Relaxed structures from a DFT study of interstitial Ru in CaF2 (Fm-3m)

They can include metastable forms and reference structures, such as a clean host or a free molecule. Learned potentials proposed many of the starting structures, and made any amorphous part.

A periodic cell (Ca20F40Ru, charge -2), relaxed in r2SCAN:
61
Lattice="-2.7192 5.4383 8.1575 8.1575 5.4383 2.7192 -8.1575 5.4383 -2.7192" pbc="T T T"
Ca -8.129 5.432 -2.701
F -3.985 4.006 -1.273
Ca -5.33 5.636 -0.085
Ca -2.717 2.731 0.042
Ca 0.062 5.482 0.02
Ca -2.494 8.132 0.256
F 1.065 1.46 1.29
F 1.375 4.172 1.291
F 1.428 6.865 1.318
F -4.04 4.136 1.396
F -1.328 4.099 1.389
F -6.776 6.848 1.36
F 1.4 9.55 1.396
F -1.198 6.748 1.492
F -1.244 9.62 1.487
F -3.983 6.812 1.61
F -4.031 9.576 1.551
F 4.514 4.335 1.777
Ca 0.038 2.774 2.712
Ca 2.779 5.396 2.72
Ca -5.402 8.198 2.734
Ca -2.671 5.442 2.774
Ca 0.11 8.207 2.765
Ca -2.718 10.937 2.782
F 1.402 6.775 3.944
F -6.722 9.579 4.039
F -1.341 4.093 4.095
F 1.368 4.096 4.072
F 4.051 6.841 4.104
F 6.7 6.838 4.14
F -1.33 6.865 4.068
F -9.433 9.51 4.077
F -1.333 9.553 4.083
F 1.402 9.58 4.099
F -4.068 12.287 4.084
F -1.333 12.295 4.096
F -4.064 6.794 4.171
F -4.074 9.581 4.153
Ca 0.021 5.435 5.415
Ca -2.802 8.208 5.404
Ca 0.045 10.967 5.416
Ca 2.739 8.246 5.451
Ca -5.474 11.033 5.533
Ca -2.697 13.61 5.479
F -7.712 11.405 5.822
F 1.217 6.987 6.415
F -1.579 6.681 6.592
F -1.478 9.671 6.638
Ru -6.846 13.187 6.683
F 4.117 9.548 6.815
F 1.298 9.666 6.791
F -1.222 12.302 6.803
F 1.434 12.308 6.812
F -4.123 6.824 6.86
F -4.068 9.535 6.862
F -3.83 12.232 6.857
Ca -0.335 8.112 7.792
Ca 2.745 10.835 8.211
Ca 0.088 13.698 8.186
F 1.354 12.251 9.506
F 4.268 9.541 9.55

A periodic cell (Ca20F40Ru, charge -1, atomic moments summing to 1 μB), relaxed in r2SCAN:
61
Lattice="-2.7192 5.4383 8.1575 8.1575 5.4383 2.7192 -8.1575 5.4383 -2.7192" pbc="T T T"
F -6.814 6.872 -1.369
Ca -2.774 8.216 -0.092
Ca -2.766 2.759 -0.035
Ca -5.387 5.51 0.024
F 1.413 6.66 1.113
F -1.484 6.733 1.208
F -1.48 9.677 1.224
F 1.516 9.741 1.199
F -3.873 4.121 1.34
F -1.3 4.115 1.317
F 1.368 4.096 1.342
F -6.86 6.998 1.3
F -4.109 9.566 1.347
F 4.066 4.134 1.379
F -4.075 6.896 1.362
Ca -0.011 2.791 2.678
Ca -2.765 5.426 2.699
Ca 2.724 5.527 2.683
Ca -5.476 8.21 2.676
Ca -0.788 8.204 2.706
Ca -2.782 10.993 2.697
Ru 1.599 8.344 2.854
F 1.331 4.165 4.041
F 6.805 6.867 4.042
F -9.532 9.554 4.049
F -6.814 9.554 4.045
F -4.127 9.565 4.049
F -1.383 12.303 4.019
F -1.366 4.118 4.053
F 4.143 6.833 4.079
F -4.104 6.857 4.055
F -4.09 12.297 4.074
F -1.483 6.735 4.18
F -1.528 9.675 4.173
F 1.516 6.726 4.261
F 1.963 10.191 4.686
Ca -5.454 10.932 5.403
Ca 0.026 10.945 5.423
Ca -2.704 13.641 5.417
Ca 0.003 5.47 5.458
Ca -2.794 8.2 5.476
Ca 2.746 8.259 5.46
F -6.718 9.6 6.727
F -4.083 12.288 6.739
F -1.363 12.286 6.699
F -4.085 6.831 6.775
F 1.333 6.834 6.842
F -1.381 6.852 6.796
F -1.372 9.538 6.779
F -4.089 9.556 6.758
F 4.096 9.567 6.815
F -6.795 12.298 6.786
F 1.36 12.289 6.777
F 1.301 9.514 6.946
Ca -2.718 5.52 8.127
Ca -2.726 10.884 8.079
Ca 2.704 10.906 8.117
Ca -0.029 8.185 8.173
Ca 0.026 13.617 8.158
F 4.08 9.556 9.477
F 1.426 12.249 9.454

A periodic cell (Ca20F40Ru, charge -1, atomic moments summing to 1 μB), relaxed in r2SCAN:
61
Lattice="-2.7192 5.4383 8.1575 8.1575 5.4383 2.7192 -8.1575 5.4383 -2.7192" pbc="T T T"
F -6.747 6.851 -1.353
F -4.064 4.098 -1.312
F -4.079 6.794 -1.313
Ca -2.807 8.184 -0.051
Ca -5.417 5.436 0.037
Ca -2.706 2.724 0.062
F 1.271 6.899 1.085
F -1.566 6.666 1.159
F -1.504 9.659 1.203
F -3.92 4.07 1.426
F -1.284 4.069 1.377
F 1.418 4.118 1.351
F 4.067 4.128 1.423
F -6.807 6.831 1.355
F -4.119 6.81 1.403
F 4.079 6.832 1.405
F -4.086 9.515 1.408
F 1.279 9.628 1.374
Ca -0.368 8.113 2.325
Ca -2.705 5.433 2.743
Ca -2.674 10.909 2.75
Ca 0.066 2.797 2.758
Ca 2.716 5.494 2.777
Ca -5.435 8.148 2.768
F 0.577 6.087 3.289
F -1.616 6.896 4.007
Ru 1.288 7.893 4.013
F -1.321 9.601 4.017
F -1.309 4.116 4.127
F -4.161 6.826 4.134
F 6.887 6.847 4.113
F -6.774 9.537 4.135
F -4.053 9.533 4.105
F -9.474 9.578 4.121
F -1.306 12.296 4.077
F 1.445 4.014 4.185
F 4.229 6.765 4.154
F -3.932 12.181 4.223
F 1.781 9.822 4.514
Ca 0.054 5.512 5.442
Ca -2.695 8.197 5.43
Ca -5.402 10.856 5.503
Ca 0.032 10.892 5.469
Ca -2.622 13.64 5.507
Ca 2.98 8.164 5.74
F -1.327 12.243 6.733
F -4.061 6.849 6.829
F -1.341 6.834 6.791
F -4.066 9.512 6.823
F -1.344 9.531 6.787
F -4.057 12.28 6.793
F 1.334 12.26 6.85
F 4.21 9.622 6.949
F 1.445 6.764 6.968
F 1.427 9.539 6.986
Ca -2.698 5.523 8.149
Ca -2.702 10.857 8.136
Ca 0.027 8.178 8.157
Ca 2.724 10.934 8.23
Ca 0.006 13.651 8.203
F 4.099 9.537 9.535

A periodic cell (Ca20F40Ru, charge +4), relaxed in HSE06:
61
Lattice="-2.7192 5.4383 8.1575 8.1575 5.4383 2.7192 -8.1575 5.4383 -2.7192" pbc="T T T"
F -6.754 6.778 -1.305
Ca -5.375 5.396 -0.073
Ca -2.719 2.718 -0.003
Ca -2.719 8.157 -0.003
Ca -0.063 5.396 0.067
F -4.078 4.082 1.302
F -4.154 6.782 1.33
F 1.316 6.777 1.299
F -4.154 9.531 1.329
F 1.316 9.536 1.299
F -1.387 4.093 1.431
F 1.403 4.098 1.414
F -1.414 6.793 1.356
F -1.414 9.52 1.356
F -6.992 6.989 1.557
Ca 0.019 2.719 2.426
Ca 2.783 5.479 2.646
Ca -2.789 5.479 2.653
Ru -8.158 8.158 2.718
Ca -5.148 8.157 2.736
Ca -0.07 8.156 2.66
Ca -2.789 10.834 2.653
Ca 8.095 5.479 2.786
F -9.323 9.325 3.876
F -6.997 9.325 3.882
F 1.364 6.783 4.007
F 4.08 6.794 4.021
F 1.365 9.531 4.007
F -4.021 12.216 4.033
F -4.136 6.777 4.119
F -1.428 6.783 4.071
F -4.136 9.536 4.12
F -1.429 9.53 4.071
F 6.771 6.782 4.151
F -1.159 3.886 4.269
F 1.166 3.886 4.276
F -1.158 12.427 4.27
Ca 0 5.78 5.436
Ca 2.775 8.156 5.365
Ca 0 10.532 5.436
Ca -3.008 13.595 5.417
Ca -2.775 8.156 5.505
Ca -5.368 10.918 5.499
F -1.165 12.426 6.594
F 1.16 12.426 6.6
F -6.771 9.531 6.72
F -4.079 6.794 6.85
F 1.429 6.783 6.8
F -4.079 9.52 6.85
F 1.429 9.53 6.8
F 4.136 9.536 6.752
F -6.743 12.232 6.796
F -4.004 12.221 6.822
F -1.365 6.783 6.864
F -1.365 9.53 6.864
Ca 0.07 8.156 8.21
Ca 2.789 10.834 8.218
Ca -0.019 13.595 8.443
F 1.387 12.221 9.439
F 1.414 9.52 9.515
F 4.153 9.531 9.541

A periodic cell (Ca20F40Ru, charge +3, net moment 1 μB), relaxed in HSE06:
61
Lattice="-2.7192 5.4383 8.1575 8.1575 5.4383 2.7192 -8.1575 5.4383 -2.7192" pbc="T T T"
F -6.74 6.771 -1.421
Ca -2.719 2.718 -0.003
Ca -5.402 5.428 -0.021
Ca -2.719 8.157 -0.003
Ca -0.042 5.402 0.06
F -4.066 4.07 1.324
F -6.767 6.723 1.329
F -4.036 6.771 1.34
F 1.326 6.789 1.313
F -4.141 9.523 1.327
F -1.349 4.052 1.444
F 1.393 4.087 1.399
F -1.377 6.769 1.36
F -1.406 9.497 1.355
F 1.302 9.542 1.415
F -6.942 9.221 1.5
Ca 0.075 2.639 2.463
Ca -2.744 5.442 2.678
Ca 8.121 5.447 2.735
Ca 2.761 5.472 2.654
Ca -5.195 8.099 2.674
Ca -0.065 8.125 2.687
Ru -8.155 8.158 2.715
Ca -2.774 10.832 2.658
F -7.066 9.37 3.916
F 1.347 6.686 4.044
F 4.081 6.783 4.025
F 1.375 9.385 4.048
F -4.127 6.779 4.103
F -1.431 6.785 4.079
F 6.78 6.761 4.129
F -4.175 9.523 4.087
F -1.425 9.533 4.062
F -9.547 9.59 4.103
F -3.982 12.228 4.065
F -1.091 12.382 4.237
F -1.197 3.934 4.34
Ca 2.78 8.124 5.388
Ca 0.064 10.584 5.369
Ca -0.063 5.729 5.501
Ca -2.78 8.189 5.482
Ca -5.384 10.92 5.493
Ca -2.964 13.654 5.477
F 1.197 12.379 6.531
F -6.779 9.552 6.742
F -1.215 12.531 6.65
F -4.092 6.805 6.827
F 1.425 6.78 6.809
F -1.375 6.928 6.822
F -4.081 9.53 6.846
F 1.431 9.529 6.792
F 4.126 9.534 6.767
F -1.346 9.627 6.827
F -4.015 12.228 6.825
F -6.751 12.254 6.797
Ca 0.066 8.188 8.184
Ca 2.744 10.871 8.193
Ca -0.074 13.676 8.409
F 1.349 12.262 9.427
F 1.377 9.544 9.511
F 4.036 9.542 9.532

A periodic cell (Ca20F40Ru, charge +2, net moment 2 μB), relaxed in HSE06:
61
Lattice="-2.7192 5.4383 8.1575 8.1575 5.4383 2.7192 -8.1575 5.4383 -2.7192" pbc="T T T"
F -6.778 6.784 -1.398
Ca -2.721 2.718 -0.019
Ca -5.415 5.43 -0.024
Ca -0.022 5.44 -0.006
Ca -2.723 8.156 -0.019
F -4.073 4.06 1.318
F -1.354 4.077 1.316
F -4.046 6.77 1.33
F -1.364 6.79 1.33
F 1.333 6.783 1.324
F -4.139 9.499 1.344
F -1.396 9.514 1.338
F 1.38 4.093 1.357
F -6.769 6.747 1.359
F 4.066 6.799 1.365
F 1.334 9.529 1.36
Ca 0.011 2.71 2.47
Ca -2.717 5.432 2.679
Ca 2.735 5.433 2.687
Ca -5.243 8.067 2.711
Ru -8.161 8.157 2.701
Ca -0.045 8.159 2.672
Ca -2.76 10.849 2.665
F 1.346 6.729 4.031
F 4.073 6.771 4.048
F -6.984 9.325 3.957
F 1.371 9.436 4.039
F -9.553 9.567 4.041
F -1.379 4.126 4.07
F -4.046 6.779 4.091
F 6.773 6.776 4.093
F -1.391 6.88 4.053
F -4.147 9.521 4.067
F -1.395 9.592 4.06
F -4.017 12.231 4.051
F 1.191 3.891 4.15
F -1.179 12.427 4.161
Ca -0.085 5.66 5.418
Ca 2.748 8.119 5.383
Ca 0.079 10.653 5.42
Ca -2.921 13.685 5.407
Ca -2.755 8.195 5.456
Ca -5.404 10.902 5.454
F -6.78 9.537 6.746
F 4.04 9.534 6.747
F -1.198 12.422 6.688
F 1.388 6.722 6.778
F -4.091 6.814 6.8
F -1.377 6.877 6.798
F 1.385 9.433 6.785
F -4.08 9.543 6.789
F -1.352 9.584 6.806
F -6.767 12.237 6.78
F 1.373 12.187 6.768
F -4.025 12.253 6.775
Ca 0.037 8.154 8.167
Ca 2.711 10.882 8.159
Ca -0.018 13.603 8.365
F 1.359 9.523 9.507
F 4.04 9.543 9.508
Ca 5.409 10.886 10.863

A periodic cell (Ca20F40Ru, charge +1, net moment 3 μB), relaxed in HSE06:
61
Lattice="-2.7192 5.4383 8.1575 8.1575 5.4383 2.7192 -8.1575 5.4383 -2.7192" pbc="T T T"
F -6.787 6.787 -1.378
F -4.077 6.794 -1.356
F -4.079 4.082 -1.345
Ca -2.719 2.718 -0.003
Ca -5.426 5.44 0.002
Ca -2.719 8.157 -0.003
F -1.359 4.082 1.338
F 1.37 4.088 1.341
F -4.072 4.081 1.355
F 4.08 4.08 1.363
F -6.792 6.795 1.359
F -4.061 6.793 1.357
F -1.361 6.794 1.35
F 1.349 6.787 1.373
F 4.078 6.793 1.375
F -4.06 9.521 1.357
F -1.361 9.519 1.35
F 1.349 9.526 1.372
Ca 0.009 2.719 2.549
Ca -2.714 5.434 2.705
Ca 2.731 5.434 2.722
Ru -8.157 8.157 2.716
Ca -5.271 8.157 2.725
Ca -0.022 8.157 2.696
Ca -2.714 10.879 2.705
F -1.357 4.079 4.069
F 1.366 4.079 4.077
F -4.063 6.787 4.086
F -1.37 6.815 4.071
F 1.365 6.814 4.065
F 4.085 6.795 4.074
F 6.798 6.793 4.058
F -9.523 9.518 4.074
F -6.799 9.518 4.082
F -4.063 9.526 4.087
F -1.37 9.498 4.071
F 1.365 9.498 4.065
F -4.094 12.225 4.065
F -1.358 12.234 4.07
Ca 0 5.609 5.436
Ca 2.74 8.157 5.413
Ca 0 10.704 5.435
Ca -5.443 10.873 5.447
Ca -2.886 13.595 5.426
Ca -2.74 8.157 5.458
F -4.085 6.794 6.796
F -1.365 6.815 6.805
F 1.37 6.815 6.8
F -4.085 9.519 6.796
F -1.365 9.499 6.805
F 1.37 9.498 6.8
F 4.063 9.526 6.784
F -4.097 12.231 6.795
F -1.366 12.235 6.793
F 1.357 12.234 6.801
Ca -2.731 10.879 8.149
Ca 0.022 8.157 8.175
Ca 2.714 10.879 8.166
Ca -0.009 13.595 8.322
F 4.061 9.521 9.514
Ca 5.427 10.873 10.869

A periodic cell (Ca20F40Ru, net moment 2 μB), relaxed in HSE06:
61
Lattice="-2.7192 5.4383 8.1575 8.1575 5.4383 2.7192 -8.1575 5.4383 -2.7192" pbc="T T T"
F -6.789 6.798 -1.422
Ca -2.718 2.718 -0.002
Ca -5.389 5.394 -0.042
Ca -2.718 8.157 -0.003
F -6.638 6.629 1.222
F -1.349 4.074 1.346
F 1.364 4.086 1.329
F -4.001 6.777 1.344
F -4.057 9.511 1.349
F -4.062 4.061 1.353
F 4.057 4.079 1.358
F -1.337 6.796 1.356
F 1.357 6.789 1.384
F 4.069 6.801 1.367
F -1.364 9.52 1.366
F 1.353 9.517 1.415
Ca 0.045 2.688 2.627
Ca -2.706 5.433 2.71
Ca 2.722 5.435 2.719
Ca -5.341 8.111 2.676
Ca -0.003 8.143 2.723
Ru -8.158 8.157 2.717
Ca -2.729 10.868 2.722
Ca 8.108 5.481 2.756
F 1.404 4.053 4.032
F -1.356 12.195 4.046
F -1.39 4.114 4.071
F -4.061 6.788 4.081
F -1.374 6.814 4.071
F 1.352 6.76 4.088
F 4.075 6.787 4.077
F 6.77 6.808 4.08
F 1.38 9.423 4.083
F -4.08 9.515 4.071
F -1.364 9.498 4.063
F -6.802 9.556 4.107
F -4.076 12.237 4.081
F -9.677 9.685 4.211
Ca 2.725 8.136 5.434
Ca -2.726 8.176 5.437
Ca 0.048 10.772 5.386
Ca -5.428 10.884 5.428
Ca -0.047 5.541 5.485
Ca -2.816 13.642 5.476
F -4.097 6.814 6.798
F 1.364 6.814 6.808
F -1.38 6.89 6.788
F -6.77 9.506 6.791
F -4.075 9.527 6.794
F 1.375 9.501 6.799
F 4.062 9.525 6.789
F -1.353 9.553 6.782
F -6.793 12.232 6.787
F -4.101 12.24 6.803
F 1.391 12.2 6.799
F -1.405 12.26 6.839
Ca 0.005 8.171 8.146
Ca -2.721 10.878 8.153
Ca 2.707 10.879 8.16
Ca -0.046 13.625 8.242
F 4.001 9.536 9.527

A periodic cell (Ca20F40Ru, charge -1, net moment 1 μB), relaxed in HSE06:
61
Lattice="-2.7192 5.4383 8.1575 8.1575 5.4383 2.7192 -8.1575 5.4383 -2.7192" pbc="T T T"
F -6.884 6.796 -1.406
Ca -2.812 7.843 -0.375
Ca -5.548 5.364 -0.07
Ca -2.776 2.687 -0.011
F -4.581 8.999 0.787
F -4.117 6.566 1.216
F 1.409 9.435 1.243
F -4.146 4 1.297
F -1.394 4.155 1.327
F -6.794 6.8 1.323
F -1.31 6.759 1.254
F 1.353 6.771 1.331
F 1.348 4.079 1.36
Ru -2.68 9.523 1.367
F -0.813 10.139 1.992
Ca -2.752 5.488 2.635
Ca 0.02 2.798 2.702
Ca 2.7 5.451 2.667
Ca 8.049 5.462 2.709
Ca -5.448 8.132 2.664
Ca -0.051 8.138 2.67
Ca -2.696 11.252 3.032
F -1.432 4.169 4.031
F -4.123 6.824 4.032
F 1.288 6.814 4.015
F -1.408 6.856 4.036
F -6.873 9.488 4.028
F 1.277 9.512 4.011
F -9.55 9.554 4.046
F 1.242 4.147 4.106
F 3.953 6.803 4.117
F 6.743 7.058 4.131
F -4.209 9.579 4.072
F -4.223 12.41 4.158
F -1.24 12.451 4.215
F -1.473 9.653 4.337
Ca -0.074 5.472 5.399
Ca -2.796 8.19 5.385
Ca 2.637 8.188 5.379
Ca -5.53 10.804 5.363
Ca 0.002 10.901 5.442
Ca -2.717 13.688 5.433
F -6.986 12.061 6.595
F -1.456 6.805 6.742
F 1.285 6.79 6.706
F 1.314 9.518 6.682
F 4.043 9.583 6.71
F -4.033 12.086 6.651
F -4.13 6.781 6.759
F -6.81 9.451 6.753
F -4.131 9.466 6.779
F -1.378 12.248 6.804
F 1.358 12.23 6.773
F -1.393 9.516 6.859
Ca -0.092 8.13 8.075
Ca -2.73 10.847 8.127
Ca 2.7 10.853 8.124
Ca -0.018 13.568 8.112
F 1.333 9.436 9.237
F 4.088 9.473 9.392
F 1.325 12.202 9.481

A periodic cell (Ca20F40Ru, charge -2), relaxed in HSE06:
61
Lattice="-2.7192 5.4383 8.1575 8.1575 5.4383 2.7192 -8.1575 5.4383 -2.7192" pbc="T T T"
F -4.141 6.687 -1.37
F -6.862 6.794 -1.391
Ca -2.535 8.113 -0.064
Ca -5.434 5.461 -0.017
Ca 0.005 5.476 0.026
Ca -2.74 2.791 0.08
F -1.372 4.077 1.348
F -6.785 6.819 1.316
F -4.079 6.811 1.341
F -4.092 4.119 1.362
F 1.326 4.074 1.377
F 1.39 6.744 1.4
F -4.085 9.571 1.411
F 1.412 9.606 1.37
F 3.937 3.895 1.524
F -1.386 6.707 1.462
F 3.961 6.924 1.464
F -1.443 9.594 1.485
Ca -5.406 8.205 2.639
Ca 0.006 8.182 2.606
Ca -0.019 2.701 2.69
Ca -2.703 5.425 2.748
Ca 2.738 5.422 2.735
Ca -2.736 10.908 2.754
F -9.418 9.596 3.933
F -1.281 4.119 4.005
F 1.375 6.807 4.041
F -3.946 6.914 3.985
F 1.376 9.531 3.968
F 1.388 4.079 4.054
F -1.311 6.849 4.081
F 4.068 6.825 4.102
F 6.743 6.815 4.121
F -6.777 9.461 4.053
F -4.064 9.491 4.098
F -1.337 9.54 4.106
F -4.077 12.132 4.064
F -1.35 12.255 4.085
Ca 0.02 5.455 5.37
Ca -5.474 10.852 5.423
Ca 0.012 10.874 5.383
Ca 2.692 8.117 5.481
Ca -2.62 8.225 5.47
Ca -2.805 13.534 5.62
F 1.02 9.239 6.482
F 1.35 6.657 6.749
F 4.249 9.341 6.681
F 1.315 12.312 6.684
F -1.328 6.783 6.759
F -6.827 9.488 6.779
F -4.145 9.461 6.784
F -4.113 11.954 6.801
F -1.277 12.123 6.765
F -1.464 9.525 6.863
F -3.925 6.989 6.968
F -2.838 13.735 8.013
Ca -0.189 13.647 8.115
Ca -2.814 16.136 8.061
Ca -0.003 8.085 8.152
Ca 2.778 11.687 8.225
Ru 2.843 9.372 8.297

A periodic cell (Ca20F40Ru, charge -3, net moment 1 μB), relaxed in HSE06:
61
Lattice="-2.7192 5.4383 8.1575 8.1575 5.4383 2.7192 -8.1575 5.4383 -2.7192" pbc="T T T"
F -4.152 4.034 -1.366
F -4.171 6.682 -1.384
F -6.893 6.833 -1.374
Ca -2.578 8.129 -0.054
Ca -5.508 5.506 -0.018
Ca -0.039 5.519 0.048
Ca -2.79 2.804 0.171
F -1.371 4.128 1.322
F -4.219 4.232 1.296
F -6.807 6.861 1.331
F -4.111 6.869 1.29
F 1.261 4.113 1.387
F 1.357 6.783 1.419
F 3.954 6.915 1.441
F -4.061 9.596 1.435
F 1.367 9.62 1.361
F -1.45 6.722 1.52
F -1.455 9.603 1.491
F 3.816 3.847 1.586
Ca -5.401 8.226 2.626
Ca -0.094 2.732 2.702
Ca 2.717 5.441 2.736
Ca -0.031 8.19 2.651
Ca -2.739 10.964 2.758
Ca -2.766 5.296 2.85
F -3.915 6.985 3.922
F -9.381 9.591 3.966
F 1.301 9.571 3.979
F 1.422 4.113 4.067
F -1.142 4.218 4.075
F 4.022 6.786 4.067
F 6.752 6.799 4.102
F -1.302 6.886 4.138
F 1.383 6.858 4.079
F -6.776 9.472 4.065
F -4.08 9.464 4.127
F -1.374 9.553 4.124
F -1.29 12.201 4.121
F -4.134 11.979 4.157
Ca 0.058 5.511 5.418
Ca 0.032 10.858 5.417
Ca -2.637 8.233 5.486
Ca -5.512 10.81 5.465
Ca -2.765 13.531 5.479
Ca 2.83 8.147 5.575
F 5.105 8.479 5.818
F 1.046 9.235 6.547
F 1.293 12.341 6.685
F 1.355 6.692 6.806
F -1.344 6.791 6.802
F -4.17 9.478 6.814
F -4.175 11.976 6.83
F -1.299 12.131 6.779
F -1.47 9.547 6.876
F -3.949 7.037 6.998
F -2.894 13.742 7.986
Ca -2.849 16.118 7.995
Ca -0.191 13.645 8.135
Ca -0.036 8.108 8.18
Ca 2.823 11.721 8.185
Ru 2.949 9.421 8.269

A periodic cell (Ca20F40Ru, charge -4), relaxed in HSE06:
61
Lattice="-2.7192 5.4383 8.1575 8.1575 5.4383 2.7192 -8.1575 5.4383 -2.7192" pbc="T T T"
F -6.918 6.849 -1.388
Ca -2.631 8.165 -0.085
Ca -5.508 5.55 -0.032
Ca -0.025 5.577 0.038
Ca -2.788 2.798 0.122
F -4.259 4.175 1.264
F -1.414 4.156 1.282
F -6.779 6.907 1.335
F 1.431 9.655 1.291
F 1.201 4.219 1.365
F -4.066 6.781 1.357
F 1.403 6.817 1.406
F 3.967 6.924 1.444
F -1.426 6.747 1.531
F -1.365 9.662 1.516
F -3.964 9.651 1.566
F 3.291 3.24 2.235
Ca -5.36 8.225 2.607
Ca 0.004 8.204 2.625
Ca -0.038 2.796 2.692
Ca 2.797 5.378 2.702
Ca -2.791 5.323 2.777
Ca -2.656 11.017 2.773
F -9.452 9.62 3.875
F 1.232 9.672 3.872
F -1.106 4.351 3.954
F -3.901 6.93 3.978
F 1.423 6.895 4.038
F 1.449 4.171 4.111
F 4.063 6.789 4.069
F 6.777 6.86 4.088
F -1.271 6.973 4.146
F -6.816 9.446 4.052
F -1.239 12.284 4.109
F -4.103 9.413 4.165
F -1.406 9.616 4.151
F -4.069 11.957 4.175
Ca 0.065 5.557 5.392
Ca -5.484 10.762 5.444
Ca 0.029 10.882 5.424
Ca -2.615 8.244 5.511
Ca -2.963 13.61 5.516
Ca 2.859 8.127 5.599
F 5.109 8.521 5.851
F 0.967 9.092 6.357
F -6.887 11.968 6.687
F -1.316 12.169 6.738
F 1.316 12.33 6.681
F 1.434 6.627 6.755
F -1.296 6.82 6.824
F -6.835 9.414 6.766
F -4.136 9.465 6.821
F -4.198 11.972 6.844
F -1.462 9.588 6.891
F -3.933 6.995 6.957
F -2.869 13.737 8.006
Ca -2.828 16.141 8.023
Ca -0.197 13.654 8.075
Ca 0.063 8.155 8.239
Ca 2.792 11.599 8.196
Ru 2.784 9.331 8.272

A periodic cell (Ca20F40Ru, charge +2), relaxed in HSE06:
61
Lattice="-2.7192 5.4383 8.1575 8.1575 5.4383 2.7192 -8.1575 5.4383 -2.7192" pbc="T T T"
F -6.74 6.775 -1.459
Ca -5.352 5.385 -0.061
Ca -2.719 2.719 -0.003
Ca -0.018 5.421 0.038
Ca -2.719 8.157 -0.003
F -6.646 6.582 1.223
F -4.05 4.049 1.336
F -3.978 6.75 1.334
F 1.334 6.788 1.337
F -4.121 9.512 1.327
F -1.33 4.047 1.435
F 1.384 4.087 1.377
F -1.35 6.767 1.36
F -6.878 9.205 1.44
F -1.403 9.497 1.37
F 1.303 9.538 1.452
Ca 0.101 2.618 2.517
Ca -5.24 8.051 2.633
Ca -2.712 5.42 2.697
Ca 2.738 5.455 2.674
Ca -0.046 8.107 2.709
Ru -8.154 8.152 2.713
Ca -2.772 10.834 2.685
Ca 8.071 5.49 2.776
F 4.072 6.772 4.036
F -7.07 9.43 3.968
F 1.332 6.639 4.074
F -4.109 6.776 4.098
F -1.43 6.792 4.08
F 6.747 6.784 4.145
F 1.387 9.316 4.068
F -4.186 9.514 4.066
F -1.416 9.525 4.053
F -3.972 12.237 4.085
F -9.669 9.731 4.208
F -1.09 12.322 4.184
F -1.249 3.991 4.332
Ca 0.106 10.64 5.326
Ca 2.775 8.106 5.413
Ca -0.106 5.674 5.545
Ca -2.775 8.209 5.458
Ca -5.385 10.917 5.467
Ca -2.919 13.699 5.518
F 1.249 12.323 6.542
F -6.747 9.529 6.726
F -1.279 12.55 6.712
F -4.107 6.825 6.815
F 1.416 6.788 6.818
F -1.386 6.998 6.803
F -4.072 9.541 6.835
F 1.431 9.521 6.791
F 4.11 9.537 6.773
F -1.332 9.675 6.797
F -4.037 12.24 6.825
F -6.754 12.254 6.781
Ca 0.047 8.207 8.162
Ca 2.711 10.893 8.173
Ca -0.101 13.694 8.356
F 1.331 12.266 9.437
F 1.351 9.547 9.511
F 3.978 9.564 9.537

A periodic cell (Ca20F40Ru, charge -4, net moment 2 μB), relaxed in HSE06:
61
Lattice="-2.7192 5.4383 8.1575 8.1575 5.4383 2.7192 -8.1575 5.4383 -2.7192" pbc="T T T"
F -6.939 6.759 -1.411
F -5.188 8.357 -0.179
Ca -2.755 8.077 -0.089
Ca -5.51 5.558 -0.026
Ca -0.034 5.554 0.029
Ca -2.787 2.805 0.201
F -4.284 4.14 1.23
F -1.376 4.213 1.334
F 1.226 4.175 1.31
F 1.414 9.553 1.321
F -4.025 6.676 1.407
F 1.362 6.826 1.353
F -6.823 6.882 1.369
F -1.391 6.833 1.469
F 3.959 7.02 1.478
F -3.841 9.568 1.477
F -1.237 9.731 1.609
Ca -5.346 8.239 2.502
Ca 2.898 5.262 2.579
Ca 0.007 2.787 2.712
Ca 0.017 8.194 2.705
Ca -2.657 11.005 2.772
Ca -2.81 5.295 2.859
F 1.254 9.684 3.927
F 1.394 6.926 4.048
F -3.934 7.028 3.964
F -6.722 9.435 4.02
F -9.343 9.685 4.02
F -1.169 4.183 4.117
F 1.426 4.251 4.091
F 4.035 6.688 4.05
F -1.327 6.852 4.11
F 6.801 6.89 4.095
F -4.039 9.498 4.101
F -1.251 12.238 4.129
F -1.365 9.552 4.176
F -4.052 12.023 4.182
Ca 0.074 5.558 5.405
Ca -5.447 10.767 5.425
Ca -2.803 13.611 5.401
Ca 2.847 8.117 5.539
Ca -2.621 8.239 5.496
Ca 0.019 10.871 5.473
F 5.174 8.423 5.672
F 0.972 9.09 6.41
F -6.833 11.988 6.707
F 1.278 12.359 6.676
F 1.446 6.622 6.769
F -1.278 6.893 6.803
F -4.14 9.43 6.828
F -6.814 9.475 6.753
F -1.479 9.647 6.85
F -4.176 11.971 6.82
F -1.362 12.276 6.777
F -3.927 6.968 6.969
F -3.242 14.072 7.654
Ca -0.095 13.673 8.109
Ca -2.775 16.22 8.093
Ru 2.697 9.416 8.198
Ca 2.765 11.717 8.191
Ca 0.062 8.147 8.298
